Relaxed structures from a DFT study of interstitial W in Y2O3 (Ia-3)

They can include metastable forms and reference structures, such as a clean host or a free molecule. Learned potentials proposed many of the starting structures, and made any amorphous part.

A periodic cell (O48WY32, charge +4, net moment 2 μB), relaxed in DD-RSH-CAM:
81
Lattice="0 0 -10.6087 0 10.6087 0 10.6087 0 0" pbc="T T T"
O 3.821 1.391 -9.578
O 6.773 3.951 -9.622
O 1.528 6.663 -9.549
O 4.181 9.127 -9.261
O 8.768 9.154 -9.341
O 9.544 1.486 -9.234
O 1.073 3.805 -9.221
O 3.943 4.286 -9.163
O 6.591 7.092 -9.168
O 1.337 9.598 -9.152
O 6.659 1.12 -9.127
O 9.189 6.556 -8.919
Y 5.255 2.666 -8.325
Y 0.283 7.919 -8.257
Y 2.978 0.05 -7.984
Y 7.701 5.026 -7.979
W 7.966 7.951 -7.963
Y 8.232 0.266 -7.948
Y 2.346 5.242 -7.943
Y 5.04 7.982 -7.67
Y 0.068 2.626 -7.602
O 6.743 9.345 -7.008
O 1.38 1.006 -6.764
O 9.273 4.171 -6.799
O 3.986 6.304 -6.774
O 9.341 8.81 -6.759
O 4.25 1.487 -6.705
O 6.388 3.807 -6.692
O 1.142 6.774 -6.666
O 7.166 6.747 -6.585
O 3.795 9.238 -6.378
O 9.159 1.341 -6.305
O 1.503 3.901 -6.349
Y 5.244 0.03 -5.287
Y 2.654 2.294 -5.304
Y 7.986 2.975 -5.264
Y 5.279 5.211 -5.269
Y 0.027 5.282 -5.295
Y 2.681 7.589 -5.254
Y 0.048 0.026 -5.232
Y 7.954 8.26 -5.026
O 6.771 1.37 -4.3
O 3.849 3.909 -4.277
O 1.501 9.209 -4.251
O 9.132 6.656 -4.189
O 1.044 1.458 -3.921
O 9.581 3.81 -3.919
O 4.306 6.753 -3.938
O 6.301 9.153 -3.945
O 3.926 1.028 -3.845
O 6.706 4.235 -3.825
O 1.407 6.337 -3.827
O 9.245 9.542 -3.807
Y 5.309 2.635 -3.008
Y 0.06 7.929 -2.991
Y 7.601 0.053 -2.668
Y 8.332 5.239 -2.65
Y 3.009 5.293 -2.665
Y 2.314 10.607 -2.653
Y 0.015 2.657 -2.309
Y 5.263 7.971 -2.327
O 9.226 1.057 -1.493
O 1.397 4.264 -1.472
O 6.687 6.358 -1.511
O 3.916 9.564 -1.492
O 6.351 1.482 -1.399
O 4.279 3.834 -1.397
O 9.631 6.747 -1.374
O 1.017 9.148 -1.379
O 3.823 6.691 -1.067
O 6.8 9.245 -1.128
O 1.474 1.383 -1.041
O 9.161 3.922 -1.018
Y 7.979 7.64 -0.292
Y 7.946 2.317 -0.053
Y 5.276 5.266 -0.086
Y 2.642 8.312 -0.064
Y 5.297 0.01 -0.023
Y 0.044 0.081 -0.049
Y 2.669 2.999 -0.014
Y 0.079 5.263 -0.031

A periodic cell (O48WY32, charge +3, net moment 3 μB), relaxed in DD-RSH-CAM:
81
Lattice="0 0 -10.6087 0 10.6087 0 10.6087 0 0" pbc="T T T"
O 3.827 1.387 -9.575
O 6.773 3.923 -9.606
O 1.513 6.676 -9.557
O 8.971 9.156 -9.375
O 9.56 1.497 -9.238
O 1.063 3.816 -9.225
O 6.553 6.946 -9.17
O 4.216 9.113 -9.25
O 1.385 9.594 -9.156
O 6.68 1.092 -9.126
O 3.938 4.277 -9.148
O 9.172 6.538 -8.968
Y 5.269 2.649 -8.325
Y 0.237 7.957 -8.287
Y 2.998 0.034 -7.976
Y 8.29 0.22 -7.957
Y 7.643 5.072 -7.97
Y 2.325 5.258 -7.95
W 7.966 7.95 -7.963
Y 0.054 2.643 -7.602
Y 5.086 7.944 -7.64
O 6.759 9.362 -6.959
O 1.385 1.015 -6.778
O 9.252 4.2 -6.801
O 3.938 6.307 -6.77
O 9.378 8.955 -6.757
O 4.26 1.476 -6.702
O 6.372 3.796 -6.689
O 1.107 6.788 -6.677
O 6.961 6.744 -6.551
O 1.496 3.905 -6.352
O 3.811 9.225 -6.369
O 9.159 1.369 -6.32
Y 0.029 0.005 -5.272
Y 5.274 0.013 -5.301
Y 2.66 2.293 -5.303
Y 7.979 2.982 -5.272
Y 0.014 5.294 -5.307
Y 5.303 5.259 -5.292
Y 2.665 7.589 -5.266
Y 7.959 8.274 -5.085
O 6.781 1.369 -4.29
O 3.853 3.917 -4.278
O 1.491 9.212 -4.257
O 9.129 6.664 -4.213
O 3.932 1.026 -3.851
O 1.043 1.454 -3.93
O 9.578 3.812 -3.919
O 4.293 6.766 -3.936
O 6.324 9.144 -3.936
O 6.704 4.244 -3.83
O 1.402 6.339 -3.825
O 9.241 9.544 -3.809
Y 5.306 2.644 -3.012
Y 0.049 7.937 -2.994
Y 2.309 0.001 -2.657
Y 7.605 0.038 -2.661
Y 3.015 5.292 -2.661
Y 8.327 5.253 -2.657
Y 0.017 2.648 -2.307
Y 5.274 7.963 -2.324
O 9.228 1.048 -1.488
O 1.391 4.266 -1.468
O 6.692 6.357 -1.509
O 3.922 9.562 -1.492
O 6.354 1.48 -1.4
O 4.281 3.838 -1.389
O 9.608 6.757 -1.382
O 1.03 9.136 -1.382
O 3.833 6.689 -1.06
O 6.803 9.237 -1.104
O 1.47 1.375 -1.04
O 9.152 3.923 -1.028
Y 7.973 7.627 -0.233
Y 2.658 8.312 -0.052
Y 0.021 0.033 -0.026
Y 7.952 2.31 -0.047
Y 2.664 2.999 -0.015
Y 0.05 5.28 -0.018
Y 5.295 5.287 -0.047
Y 5.309 10.608 -0.01

A periodic cell (O48WY32, charge +2, net moment 2 μB), relaxed in DD-RSH-CAM:
81
Lattice="0 0 -10.6087 0 10.6087 0 10.6087 0 0" pbc="T T T"
O 3.82 1.391 -9.57
O 6.763 3.915 -9.595
O 1.505 6.687 -9.551
O 9.045 9.19 -9.396
O 9.556 1.515 -9.235
O 1.048 3.828 -9.215
O 6.492 6.868 -9.16
O 4.22 9.116 -9.245
O 1.398 9.599 -9.157
O 6.676 1.086 -9.129
O 3.925 4.276 -9.131
O 9.177 6.513 -8.991
Y 5.268 2.649 -8.319
Y 0.206 7.98 -8.284
Y 2.996 0.032 -7.969
Y 8.3 0.196 -7.954
Y 7.612 5.106 -7.957
W 7.956 7.955 -7.956
Y 2.307 5.271 -7.943
Y 0.035 2.653 -7.593
Y 5.098 7.931 -7.628
O 6.735 9.398 -6.921
O 1.379 1.026 -6.78
O 9.236 4.216 -6.783
O 3.905 6.311 -6.755
O 9.42 9.042 -6.751
O 4.255 1.474 -6.697
O 6.356 3.787 -6.677
O 1.083 6.795 -6.667
O 6.867 6.721 -6.516
O 3.798 9.224 -6.361
O 9.149 1.388 -6.316
O 1.484 3.911 -6.342
Y 5.282 0 -5.304
Y 2.653 2.292 -5.3
Y 7.968 2.991 -5.265
Y 5.303 5.278 -5.295
Y 10.607 5.301 -5.296
Y 2.649 7.594 -5.258
Y 0.004 10.606 -5.282
Y 7.957 8.274 -5.164
O 6.775 1.371 -4.282
O 3.838 3.919 -4.268
O 1.476 9.218 -4.253
O 9.123 6.669 -4.219
O 1.034 1.464 -3.924
O 9.568 3.82 -3.906
O 4.278 6.771 -3.925
O 6.321 9.142 -3.931
O 3.925 1.029 -3.845
O 6.694 4.254 -3.821
O 1.39 6.344 -3.813
O 9.233 9.553 -3.806
Y 5.3 2.649 -3.01
Y 0.023 7.946 -2.987
Y 2.295 0.004 -2.655
Y 7.599 0.023 -2.662
Y 3.009 5.298 -2.648
Y 8.313 5.279 -2.641
Y 0.003 2.653 -2.294
Y 5.281 7.964 -2.316
O 9.218 1.048 -1.482
O 1.379 4.273 -1.458
O 6.679 6.358 -1.496
O 3.914 9.567 -1.49
O 6.345 1.482 -1.398
O 4.269 3.837 -1.38
O 9.591 6.769 -1.372
O 1.025 9.14 -1.378
O 6.789 9.242 -1.084
O 1.465 1.383 -1.035
O 9.137 3.931 -1.021
O 3.827 6.694 -1.049
Y 7.955 7.637 -0.139
Y 0.001 0.024 -0.008
Y 5.305 0.001 -0.007
Y 7.944 2.312 -0.039
Y 2.651 3.01 -0.004
Y 0.021 5.302 0.001
Y 5.299 5.305 -0.022
Y 2.654 8.317 -0.045

A periodic cell (O48WY32, charge +1, net moment 1 μB), relaxed in DD-RSH-CAM:
81
Lattice="0 0 -10.6087 0 10.6087 0 10.6087 0 0" pbc="T T T"
Y 10.599 0.008 -10.603
Y 0.009 5.309 -10.599
O 3.816 1.394 -9.567
O 6.762 3.909 -9.595
O 1.509 6.679 -9.559
O 9.078 9.188 -9.441
O 9.559 1.509 -9.233
O 1.048 3.825 -9.216
O 6.471 6.833 -9.189
O 4.226 9.129 -9.243
O 6.67 1.077 -9.129
O 3.925 4.274 -9.132
O 9.189 6.47 -9.078
O 1.394 9.595 -9.15
Y 5.279 2.653 -8.317
Y 0.139 7.962 -8.287
Y 2.994 0.021 -7.966
Y 7.625 5.165 -7.963
W 7.956 7.955 -7.956
Y 8.287 0.137 -7.949
Y 2.309 5.28 -7.946
Y 0.025 2.648 -7.595
Y 5.165 7.949 -7.625
O 1.379 1.028 -6.78
O 9.243 4.225 -6.782
O 3.91 6.315 -6.762
O 6.723 9.44 -6.834
O 4.255 1.477 -6.696
O 6.353 3.793 -6.679
O 1.077 6.782 -6.668
O 9.441 9.078 -6.722
O 6.834 6.723 -6.471
O 3.794 9.232 -6.353
O 9.15 1.393 -6.316
O 1.487 3.908 -6.345
Y 2.653 2.289 -5.299
Y 7.966 2.994 -5.281
Y 0.002 5.3 -5.301
Y 5.313 5.294 -5.309
Y 2.654 7.595 -5.278
Y 5.294 10.602 -5.313
Y 10.603 10.598 -5.295
Y 7.949 8.286 -5.165
O 6.779 1.378 -4.275
O 3.837 3.921 -4.269
O 1.477 9.216 -4.255
O 9.13 6.668 -4.226
O 1.034 1.466 -3.921
O 9.568 3.816 -3.909
O 4.275 6.779 -3.925
O 6.317 9.15 -3.909
O 3.922 1.033 -3.837
O 6.696 4.255 -3.826
O 1.395 6.344 -3.817
O 9.234 9.558 -3.794
Y 5.3 2.653 -3.013
Y 0.023 7.945 -2.994
Y 2.29 0.003 -2.653
Y 7.596 0.024 -2.654
Y 3.013 5.299 -2.65
Y 8.316 5.278 -2.649
Y 0.004 2.649 -2.29
Y 5.281 7.965 -2.309
O 9.216 1.047 -1.477
O 1.382 4.269 -1.466
O 6.679 6.353 -1.509
O 3.909 9.567 -1.487
O 6.345 1.486 -1.395
O 4.269 3.836 -1.382
O 9.595 6.761 -1.394
O 1.028 9.132 -1.378
O 6.782 9.243 -1.077
O 1.467 1.381 -1.034
O 9.133 3.924 -1.028
O 3.826 6.695 -1.048
Y 7.963 7.624 -0.138
Y 5.301 0.002 -0.002
Y 7.946 2.309 -0.023
Y 2.65 3.013 -0.004
Y 5.309 5.312 -0.009
Y 2.649 8.316 -0.025

A periodic cell (O48WY32), relaxed in DD-RSH-CAM:
81
Lattice="0 0 -10.6087 0 10.6087 0 10.6087 0 0" pbc="T T T"
Y 5.325 5.312 -10.601
Y 10.602 5.323 -10.601
Y 5.317 10.595 -10.595
Y 10.6 10.6 -10.588
O 3.818 1.394 -9.565
O 6.773 3.902 -9.591
O 1.506 6.672 -9.558
O 9.144 9.182 -9.465
O 9.559 1.505 -9.24
O 1.043 3.823 -9.22
O 6.448 6.768 -9.183
O 4.209 9.135 -9.249
O 6.663 1.093 -9.136
O 3.924 4.268 -9.132
O 9.184 6.445 -9.145
O 1.401 9.59 -9.138
Y 5.287 2.661 -8.315
Y 0.098 7.936 -8.269
Y 2.992 0.021 -7.966
Y 8.27 0.097 -7.974
W 7.959 7.953 -7.952
Y 7.643 5.205 -7.938
Y 2.311 5.281 -7.946
Y 0.016 2.642 -7.597
Y 5.204 7.974 -7.643
O 1.38 1.034 -6.78
O 9.249 4.209 -6.776
O 3.902 6.32 -6.773
O 6.729 9.464 -6.768
O 4.261 1.479 -6.692
O 6.354 3.797 -6.672
O 1.094 6.776 -6.663
O 9.467 9.146 -6.728
O 6.766 6.728 -6.446
O 3.797 9.239 -6.354
O 9.139 1.401 -6.321
O 1.485 3.908 -6.347
Y 2.655 2.291 -5.301
Y 7.966 2.991 -5.282
Y 5.311 5.309 -5.324
Y 10.596 5.315 -5.316
Y 2.661 7.597 -5.287
Y 5.31 10.587 -5.312
Y 10.588 10.601 -5.309
Y 7.974 8.269 -5.207
O 6.78 1.379 -4.269
O 3.83 3.92 -4.264
O 1.48 9.22 -4.261
O 9.136 6.663 -4.21
O 1.039 1.473 -3.92
O 9.566 3.818 -3.909
O 4.269 6.779 -3.923
O 6.322 9.138 -3.903
O 3.921 1.037 -3.831
O 6.692 4.26 -3.824
O 1.395 6.346 -3.818
O 9.24 9.557 -3.798
Y 5.302 2.654 -3.012
Y 0.022 7.946 -2.992
Y 2.291 0.001 -2.655
Y 7.598 0.016 -2.661
Y 3.012 5.301 -2.649
Y 8.315 5.287 -2.642
Y 0.001 2.648 -2.291
Y 5.282 7.966 -2.311
O 9.22 1.042 -1.479
O 1.383 4.264 -1.473
O 6.672 6.354 -1.506
O 3.909 9.565 -1.485
O 6.346 1.484 -1.394
O 4.266 3.831 -1.382
O 9.591 6.772 -1.401
O 1.034 9.131 -1.38
O 6.776 9.249 -1.094
O 1.472 1.382 -1.038
O 9.132 3.923 -1.034
O 3.824 6.691 -1.042
Y 7.938 7.642 -0.099
Y 7.946 2.31 -0.021
Y 2.649 3.011 -0.002
Y 2.642 8.314 -0.016

A periodic cell (O48WY32, charge +5, atomic moments summing to 0.9 μB), relaxed in r2SCAN:
81
Lattice="0 0 -10.6087 0 10.6087 0 10.6087 0 0" pbc="T T T"
O 9.199 9.156 -9.661
O 1.48 6.694 -9.582
O 3.834 1.434 -9.544
O 6.702 3.914 -9.546
O 4.271 9.14 -9.257
O 9.529 1.431 -9.212
O 0.99 3.803 -9.233
O 3.813 4.408 -9.239
O 6.348 6.79 -9.233
O 9.218 6.318 -9.108
O 1.391 9.574 -9.121
O 6.679 1.191 -8.475
Y 5.067 2.9 -8.459
Y 0.042 7.913 -8.333
Y 8.493 10.418 -8.097
Y 2.254 5.325 -7.973
Y 7.649 5.328 -8.002
Y 2.968 10.58 -7.999
Y 10.606 2.695 -7.66
Y 5.248 7.889 -7.659
O 1.364 1.077 -6.796
O 3.945 6.285 -6.818
O 9.218 4.279 -6.74
O 1.04 6.801 -6.7
O 9.561 9.114 -6.7
O 4.542 1.364 -6.608
O 6.379 3.341 -6.633
O 6.62 9.868 -6.636
W 6.537 1.293 -6.538
O 8.651 1.36 -6.379
O 1.474 3.928 -6.358
O 6.785 6.686 -6.377
O 3.725 9.146 -6.42
Y 2.577 2.354 -5.26
Y 0.043 5.374 -5.292
Y 2.598 7.556 -5.323
Y 7.977 8.299 -5.261
Y 0.031 10.563 -5.276
Y 5.277 5.351 -5.246
Y 8.175 3.216 -5.139
Y 4.88 10.195 -4.942
O 6.63 1.333 -4.63
O 3.809 3.95 -4.273
O 9.107 6.713 -4.26
O 1.525 9.267 -4.299
O 4.294 6.846 -3.961
O 0.982 1.518 -3.945
O 3.855 1.086 -3.759
O 9.686 3.93 -3.836
O 6.716 4.24 -3.818
O 1.382 6.385 -3.811
O 6.378 9.089 -3.844
O 9.233 9.59 -3.81
Y 5.251 2.703 -2.979
Y 0.01 7.962 -2.974
Y 2.963 5.334 -2.651
Y 2.234 0.023 -2.614
Y 8.324 5.366 -2.604
Y 7.647 10.557 -2.56
Y 0.003 2.675 -2.272
Y 5.307 7.92 -2.256
O 9.215 1.066 -1.475
O 1.371 4.283 -1.497
O 6.688 6.364 -1.498
O 3.933 9.606 -1.536
O 6.367 1.497 -1.375
O 4.25 3.82 -1.406
O 9.567 6.812 -1.38
O 1.054 9.126 -1.388
O 3.801 6.704 -1.075
O 1.482 1.397 -1.039
O 9.091 3.934 -1.002
O 6.795 9.267 -0.977
Y 2.588 3.039 -0.056
Y 5.285 5.358 -0.063
Y 5.2 10.591 -0.081
Y 7.992 2.376 -0.008
Y 0.007 5.332 -0.019
Y 7.963 7.59 -0.009
Y 2.629 8.282 -0.023
Y 0.034 10.605 -0.036

A periodic cell (O48WY32, charge +5, atomic moments summing to 0.9 μB), relaxed in r2SCAN:
81
Lattice="0 0 -10.6087 0 10.6087 0 10.6087 0 0" pbc="T T T"
Y 5.361 0.055 -10.59
Y 2.703 2.975 -10.557
Y 5.361 5.239 -10.579
Y 7.892 7.655 -10.554
Y 10.595 0.063 -10.522
Y 2.872 8.477 -10.398
Y 10.214 4.919 -10.196
O 1.367 6.619 -9.841
O 3.828 1.402 -9.558
O 6.847 3.957 -9.595
O 9.135 9.251 -9.574
O 9.611 1.535 -9.246
O 6.293 6.812 -9.249
O 6.708 1.072 -9.107
O 1.103 3.756 -9.148
O 3.953 4.276 -9.113
O 4.398 9.227 -9.127
O 1.426 9.548 -9.122
O 9.159 6.409 -9.044
Y 5.334 2.65 -8.271
Y 10.578 7.997 -8.269
Y 8.29 0.019 -7.941
Y 3.039 0.054 -7.901
Y 2.358 5.259 -7.875
Y 7.566 5.323 -7.906
Y 5.332 7.972 -7.567
Y 0.029 2.612 -7.545
O 1.404 1.044 -6.788
O 9.271 4.298 -6.829
O 3.934 6.361 -6.776
O 6.698 9.582 -6.788
O 4.287 1.494 -6.678
O 6.388 3.811 -6.687
O 1.083 6.8 -6.66
O 9.578 9.122 -6.695
O 9.129 1.391 -6.363
O 1.519 3.95 -6.279
O 6.808 6.697 -6.342
O 3.81 9.232 -6.301
Y 0.001 0.043 -5.345
Y 5.335 0.019 -5.314
Y 2.679 2.273 -5.312
Y 7.966 2.976 -5.314
Y 5.372 5.293 -5.343
Y 10.555 5.281 -5.343
Y 2.707 7.667 -5.306
Y 7.921 8.331 -5.349
O 3.933 3.833 -4.378
O 6.81 1.382 -4.268
O 9.133 6.713 -4.242
O 1.439 9.214 -4.23
O 1.07 1.48 -3.914
O 9.593 3.816 -3.933
O 4.26 6.732 -3.905
O 6.322 9.104 -3.918
O 9.153 9.679 -3.906
O 3.939 1.005 -3.788
O 6.716 4.262 -3.806
O 1.344 6.385 -3.258
Y 10.427 8.14 -3.175
Y 5.372 2.605 -3.017
Y 3.199 5.115 -2.853
Y 2.377 0.013 -2.688
Y 7.591 0.015 -2.658
Y 8.293 5.262 -2.68
Y 5.329 8.003 -2.353
Y 10.571 2.575 -2.34
O 9.269 0.982 -1.496
O 6.681 6.377 -1.487
O 6.364 1.493 -1.383
O 4.252 3.819 -1.407
O 3.92 9.546 -1.413
O 1.335 4.566 -1.347
O 9.861 6.655 -1.312
O 1.123 8.52 -1.333
W 1.238 6.518 -1.208
O 1.504 1.366 -1.063
O 9.078 3.848 -1.085
O 3.27 6.626 -1.075
O 6.796 9.229 -1.05
Y 7.925 2.256 -0.008
